Relaxed structures: LiZnN

In LiZnN, every Zn atom was replaced by Mg, Cd or Hg. Each began in the structure of LiZnN, and the atoms and the lattice relaxed within its symmetry.

LiCdN (F-43m), unstable to distortion according to a learned potential, relaxed in LDA (VASP):
{"group": "F-43m", "cell": {"a": 5.249}, "sites": [["Cd", "4c", 0.25, 0.25, 0.25], ["Li", "4d", 0.25, 0.25, 0.75], ["N", "4a", 0, 0, 0]]}

LiHgN (F-43m), unstable to distortion according to a learned potential, relaxed in LDA (VASP):
{"group": "F-43m", "cell": {"a": 5.373}, "sites": [["Hg", "4c", 0.25, 0.25, 0.25], ["Li", "4d", 0.25, 0.25, 0.75], ["N", "4a", 0, 0, 0]]}

LiCdN (F-43m), held on the lattice of LiZnN, relaxed in PBEsol (Quantum ESPRESSO):
{"group": "F-43m", "cell": {"a": 4.849}, "sites": [["Cd", "4c", 0.25, 0.25, 0.25], ["Li", "4d", 0.25, 0.25, 0.75], ["N", "4a", 0, 0, 0]]}

LiCdN (F-43m), held on the lattice of LiZnN, relaxed in LDA (VASP):
{"group": "F-43m", "cell": {"a": 4.801}, "sites": [["Cd", "4c", 0.25, 0.25, 0.25], ["Li", "4d", 0.25, 0.25, 0.75], ["N", "4a", 0, 0, 0]]}
